Relaxed structures from a DFT study of Ca on Al's site in Al2O3 (R-3c)

They can include metastable forms, forms that only their symmetry keeps from distorting, and reference structures, such as a clean host or a free molecule. Many lattices were held, and may come from another functional.

A supercell with the defect (31 Al, 1 Ca and 48 O atoms, charge -1), relaxed in r2SCAN:
80
Lattice="-4.7539 -8.2341 0 -9.5079 0 0 -4.7539 -2.7447 -8.6536" pbc="T T T"
Al -14.262 -8.234 -8.412
Al -9.502 -8.181 -8.429
Al -11.842 -4.148 -8.429
Al -7.18 -4.138 -8.429
O -13.418 -9.572 -7.556
O -8.422 -9.335 -7.615
O -11.147 -8.358 -7.566
O -15.843 -8.295 -7.556
O -13.526 -6.833 -7.556
O -8.761 -6.71 -7.582
O -10.94 -5.525 -7.582
O -6.202 -5.474 -7.566
O -13.381 -4.508 -7.615
O -8.823 -4.23 -7.582
O -11.174 -2.633 -7.566
O -6.721 -2.623 -7.616
Ca -4.754 -2.746 -7.003
Al -11.885 -6.877 -6.73
Al -7.118 -6.855 -6.73
Al -9.521 -2.737 -6.73
Al -9.508 -5.489 -6.253
Al -16.632 -9.578 -6.236
Al -11.914 -9.614 -6.236
Al -14.241 -5.511 -6.235
O -14.986 -9.715 -5.389
O -12.619 -8.123 -5.39
O -7.854 -8.101 -5.388
O -15.181 -6.868 -5.389
O -10.425 -6.862 -5.407
O -12.596 -5.619 -5.387
O -7.861 -5.598 -5.407
O -10.239 -4.01 -5.408
O -8.075 -2.751 -5.387
O -10.322 -9.67 -5.318
O -5.482 -4.106 -5.318
O -12.721 -2.695 -5.318
Al -14.262 -8.234 -4.56
Al -9.519 -8.238 -4.565
Al -11.883 -4.106 -4.565
Al -7.123 -4.125 -4.565
Al -4.754 -2.745 -4.167
Al -11.885 -6.856 -4.084
Al -7.136 -6.864 -4.084
Al -9.504 -2.747 -4.084
O -8.792 -6.966 -3.253
O -11.145 -5.369 -3.253
O -8.587 -4.131 -3.253
O -10.988 -8.211 -3.204
O -6.208 -8.234 -3.233
O -13.535 -6.974 -3.233
O -6.411 -5.409 -3.204
O -3.821 -4.102 -3.247
O -6.396 -2.873 -3.247
O -11.125 -2.845 -3.203
O -8.781 -1.257 -3.233
O -4.045 -1.256 -3.247
Al -9.508 -5.489 -2.405
Al -4.734 -5.478 -2.414
Al -7.131 -1.396 -2.414
Al -2.397 -1.361 -2.414
Al -14.262 -8.234 -1.913
Al -9.529 -8.233 -1.942
Al -11.874 -4.099 -1.942
Al -7.121 -4.136 -1.943
O -7.891 -8.348 -1.136
O -10.242 -6.746 -1.089
O -12.791 -5.461 -1.136
O -8.054 -5.497 -1.089
O -10.228 -4.228 -1.089
O -5.474 -4.23 -1.084
O -7.842 -2.662 -1.138
O -3.109 -2.628 -1.084
O -5.679 -1.378 -1.084
O -12.631 -8.345 -1.036
O -5.475 -6.768 -1.036
O -10.418 -1.357 -1.035
Al -7.18 -6.876 -0.239
Al -11.874 -6.812 -0.238
Al -9.47 -2.78 -0.238
Al -4.754 -2.745 -0.239

A supercell with the defect (63 Al, 1 Ca and 96 O atoms, charge -1), relaxed in r2SCAN:
160
Lattice="9.5079 -5.4894 -4.3268 0 10.9788 -4.3268 9.5079 5.4894 4.3268" pbc="T T T"
Ca 9.507 5.489 -7.006
Al 9.522 2.726 -6.233
Al 7.107 6.858 -6.234
Al 11.893 6.884 -6.234
O 8.782 -1.475 -5.411
O 8.58 1.357 -5.407
O 11.177 2.617 -5.396
O 6.185 5.479 -5.396
O 13.55 6.752 -5.407
O 15.901 8.344 -5.411
O 6.392 8.358 -5.407
O 11.16 8.371 -5.396
O 3.838 9.6 -5.411
O 8.778 4.13 -5.315
O 11.049 5.537 -5.315
O 8.695 6.801 -5.315
Al 9.517 0.016 -4.567
Al 7.137 4.106 -4.557
Al 11.891 4.128 -4.557
Al 4.763 8.217 -4.567
Al 9.494 8.234 -4.557
Al 14.242 8.234 -4.567
Al 9.507 5.489 -4.156
Al 9.512 -2.686 -4.101
Al 7.129 1.37 -4.082
Al 11.89 1.38 -4.092
Al 4.757 5.481 -4.092
Al 14.264 5.489 -4.082
Al 2.425 9.573 -4.101
Al 7.129 9.609 -4.082
Al 11.875 9.607 -4.092
Al 16.585 9.581 -4.101
O 10.605 -3.841 -3.289
O 10.239 -1.211 -3.253
O 12.808 0.006 -3.252
O 3.109 5.372 -3.252
O 3.339 8.206 -3.253
O 0.879 9.204 -3.289
O 14.944 9.473 -3.253
O 12.605 11.09 -3.252
O 17.039 11.105 -3.289
O 7.862 -2.858 -3.241
O 5.479 -1.248 -3.246
O 8.047 -0.001 -3.243
O 5.478 1.261 -3.245
O 10.234 1.281 -3.249
O 7.84 2.832 -3.21
O 12.619 2.858 -3.244
O 5.673 4.111 -3.244
O 10.439 4.126 -3.23
O 15.184 4.113 -3.245
O 7.861 5.364 -3.23
O 12.642 5.374 -3.209
O 17.356 5.369 -3.246
O 5.5 6.964 -3.249
O 10.222 6.978 -3.23
O 14.992 6.97 -3.243
O 12.789 8.223 -3.249
O 17.559 8.238 -3.241
O 8.04 8.261 -3.21
O 5.483 9.499 -3.243
O 10.231 9.5 -3.244
O 3.101 11.088 -3.241
O 7.861 11.093 -3.245
O 5.687 12.346 -3.246
Al 7.132 -1.376 -2.4
Al 11.89 -1.374 -2.413
Al 4.754 2.746 -2.406
Al 14.259 2.745 -2.406
Al 9.508 2.76 -2.41
Al 2.372 6.858 -2.413
Al 7.144 6.853 -2.41
Al 11.871 6.854 -2.41
Al 16.641 6.865 -2.4
Al 4.749 10.98 -2.4
Al 9.508 10.977 -2.406
Al 14.26 10.984 -2.413
Al 4.754 0 -1.925
Al 9.508 0.01 -1.925
Al 14.245 0.004 -1.943
Al 2.388 4.129 -1.943
Al 7.136 4.117 -1.925
Al 11.881 4.122 -1.925
Al 16.638 4.117 -1.925
Al 4.762 8.228 -1.925
Al 9.505 8.229 -1.925
Al 14.252 8.23 -1.925
Al 11.889 12.335 -1.943
Al 7.13 12.351 -1.925
O 8.585 -1.36 -1.077
O 13.338 -1.361 -1.079
O 6.4 -0.107 -1.081
O 11.156 -0.1 -1.089
O 15.879 -0.112 -1.135
O 4.036 1.487 -1.086
O 8.781 1.486 -1.076
O 13.522 1.491 -1.1
O 6.217 2.745 -1.075
O 1.471 2.772 -1.135
O 10.961 2.75 -1.081
O 15.709 2.752 -1.086
O 4.037 4.012 -1.1
O 8.779 4.007 -1.07
O 13.53 4.012 -1.075
O 1.659 5.597 -1.079
O 6.409 5.6 -1.081
O 11.155 5.6 -1.07
O 15.907 5.597 -1.081
O 3.843 6.856 -1.089
O 8.588 6.861 -1.07
O 13.337 6.862 -1.076
O 6.404 8.12 -1.076
O 11.153 8.117 -1.081
O 15.9 8.115 -1.077
O 4.037 9.713 -1.077
O 8.775 9.711 -1.075
O 13.524 9.712 -1.089
O 6.215 10.978 -1.081
O 10.963 10.966 -1.1
O 8.777 12.229 -1.086
O 13.524 12.232 -1.079
O 11.172 13.808 -1.135
O 1.636 -0.108 -1.041
O 18.29 1.471 -1.041
O 8.595 15.105 -1.041
Al 11.88 1.375 -0.251
Al 4.758 5.491 -0.251
Al 11.884 9.601 -0.251
Al 2.401 1.427 -0.238
Al 7.137 1.369 -0.24
Al 16.579 1.367 -0.238
Al 9.507 5.489 -0.236
Al 14.261 5.497 -0.24
Al 7.124 9.602 -0.24
Al 9.542 13.675 -0.238
Al 9.507 2.745 0.239
Al 4.791 2.757 0.236
Al 14.232 2.771 0.236
Al 7.131 6.862 0.239
Al 11.884 6.861 0.239
Al 9.499 10.94 0.236
O 10.421 1.365 1.069
O 15.091 1.437 1.096
O 7.862 2.642 1.093
O 12.593 2.641 1.061
O 3.207 2.68 1.096
O 5.497 4.241 1.061
O 10.229 4.23 1.09
O 8.056 5.494 1.09
O 12.796 5.488 1.093
O 10.237 6.743 1.09
O 5.479 6.76 1.069
O 7.864 8.338 1.093
O 12.623 8.343 1.069
O 10.432 9.586 1.061
O 10.225 12.351 1.096
Al 7.126 4.131 1.923
Al 11.874 4.106 1.923
Al 9.522 8.231 1.923
Al 9.507 5.489 2.412

A supercell with the defect (31 Al, 1 Ca and 48 O atoms, charge -1), relaxed in HSE06:
80
Lattice="-4.7509 -8.2288 0 -9.5018 0 0 -4.7509 -2.7429 -8.6486" pbc="T T T"
Al -14.254 -8.229 -8.407
Al -9.497 -8.176 -8.425
Al -11.835 -4.146 -8.426
Al -7.176 -4.135 -8.426
O -13.409 -9.567 -7.553
O -8.418 -9.335 -7.615
O -11.14 -8.352 -7.563
O -15.835 -8.29 -7.553
O -13.518 -6.828 -7.553
O -8.756 -6.706 -7.58
O -10.934 -5.522 -7.58
O -6.2 -5.47 -7.563
O -13.377 -4.502 -7.614
O -8.818 -4.227 -7.579
O -11.168 -2.632 -7.563
O -6.713 -2.62 -7.615
Ca -4.752 -2.744 -6.991
Al -11.878 -6.872 -6.729
Al -7.114 -6.85 -6.729
Al -9.515 -2.735 -6.729
Al -9.503 -5.486 -6.251
Al -16.621 -9.572 -6.233
Al -11.908 -9.607 -6.233
Al -14.233 -5.509 -6.233
O -14.977 -9.709 -5.388
O -12.612 -8.117 -5.388
O -7.851 -8.096 -5.387
O -15.173 -6.864 -5.388
O -10.419 -6.857 -5.406
O -12.589 -5.614 -5.386
O -7.857 -5.595 -5.406
O -10.233 -4.008 -5.407
O -8.07 -2.75 -5.386
O -10.317 -9.664 -5.316
O -5.479 -4.104 -5.316
O -12.713 -2.693 -5.316
Al -14.254 -8.229 -4.56
Al -9.515 -8.233 -4.565
Al -11.876 -4.103 -4.564
Al -7.118 -4.124 -4.564
Al -4.752 -2.743 -4.162
Al -11.878 -6.852 -4.083
Al -7.132 -6.86 -4.083
Al -9.498 -2.746 -4.083
O -8.788 -6.961 -3.253
O -11.139 -5.365 -3.253
O -8.582 -4.129 -3.254
O -10.982 -8.206 -3.204
O -6.205 -8.229 -3.234
O -13.527 -6.97 -3.233
O -6.408 -5.405 -3.204
O -3.819 -4.1 -3.246
O -6.393 -2.872 -3.246
O -11.119 -2.844 -3.203
O -8.777 -1.256 -3.234
O -4.043 -1.255 -3.247
Al -9.503 -5.486 -2.406
Al -4.732 -5.475 -2.415
Al -7.128 -1.395 -2.415
Al -2.396 -1.36 -2.415
Al -14.254 -8.229 -1.914
Al -9.524 -8.228 -1.942
Al -11.867 -4.096 -1.942
Al -7.117 -4.134 -1.942
O -7.888 -8.343 -1.138
O -10.237 -6.741 -1.09
O -12.783 -5.457 -1.138
O -8.05 -5.494 -1.089
O -10.222 -4.225 -1.09
O -5.471 -4.228 -1.085
O -7.838 -2.661 -1.139
O -3.108 -2.626 -1.086
O -5.676 -1.378 -1.085
O -12.623 -8.341 -1.039
O -5.472 -6.763 -1.039
O -10.413 -1.356 -1.038
Al -7.175 -6.873 -0.242
Al -11.868 -6.809 -0.242
Al -9.465 -2.777 -0.241
Al -4.752 -2.743 -0.242

A supercell with the defect (31 Al, 1 Ca and 48 O atoms, charge -1), relaxed in PBEsol:
80
Lattice="-4.7727 -8.2666 0 -9.5455 0 0 -4.7727 -2.7555 -8.6721" pbc="T T T"
Al -14.32 -8.267 -8.43
Al -9.541 -8.216 -8.445
Al -11.891 -4.163 -8.446
Al -7.207 -4.153 -8.446
O -13.466 -9.61 -7.574
O -8.459 -9.381 -7.629
O -11.194 -8.391 -7.585
O -15.91 -8.332 -7.574
O -13.583 -6.856 -7.574
O -8.798 -6.736 -7.6
O -10.983 -5.546 -7.601
O -6.227 -5.497 -7.585
O -13.44 -4.519 -7.628
O -8.858 -4.248 -7.6
O -11.219 -2.641 -7.585
O -6.74 -2.632 -7.63
Ca -4.774 -2.757 -7.013
Al -11.934 -6.903 -6.75
Al -7.148 -6.883 -6.75
Al -9.558 -2.747 -6.75
Al -9.547 -5.511 -6.266
Al -11.96 -9.652 -6.248
Al -16.699 -9.618 -6.248
Al -14.3 -5.532 -6.248
O -15.045 -9.756 -5.403
O -12.669 -8.153 -5.404
O -7.886 -8.132 -5.401
O -15.244 -6.895 -5.403
O -10.469 -6.889 -5.421
O -12.646 -5.642 -5.401
O -7.892 -5.623 -5.421
O -10.28 -4.025 -5.422
O -8.109 -2.763 -5.401
O -10.361 -9.712 -5.333
O -5.502 -4.119 -5.333
O -12.776 -2.706 -5.333
Al -14.319 -8.267 -4.576
Al -9.559 -8.271 -4.58
Al -11.931 -4.122 -4.58
Al -7.151 -4.142 -4.58
Al -4.774 -2.755 -4.174
Al -11.933 -6.883 -4.092
Al -7.165 -6.892 -4.092
Al -9.542 -2.758 -4.092
O -8.829 -6.995 -3.261
O -11.192 -5.388 -3.262
O -8.619 -4.148 -3.262
O -3.836 -4.118 -3.256
O -6.422 -2.886 -3.255
O -4.063 -1.26 -3.256
O -6.231 -8.267 -3.243
O -11.03 -8.243 -3.213
O -13.59 -7.003 -3.242
O -6.439 -5.428 -3.213
O -11.17 -2.859 -3.212
O -8.818 -1.26 -3.243
Al -9.547 -5.511 -2.415
Al -4.755 -5.5 -2.424
Al -7.16 -1.4 -2.424
Al -2.406 -1.367 -2.424
Al -14.319 -8.267 -1.917
Al -9.567 -8.266 -1.945
Al -7.151 -4.151 -1.945
Al -11.922 -4.116 -1.945
O -7.921 -8.383 -1.138
O -10.282 -6.771 -1.093
O -12.845 -5.484 -1.138
O -8.089 -5.518 -1.092
O -10.269 -4.247 -1.093
O -5.496 -4.248 -1.089
O -7.874 -2.669 -1.14
O -3.121 -2.637 -1.089
O -5.703 -1.384 -1.089
O -12.68 -8.381 -1.042
O -5.497 -6.793 -1.042
O -10.462 -1.363 -1.041
Al -7.207 -6.903 -0.243
Al -11.922 -6.841 -0.243
Al -9.51 -2.79 -0.242
Al -4.774 -2.756 -0.245
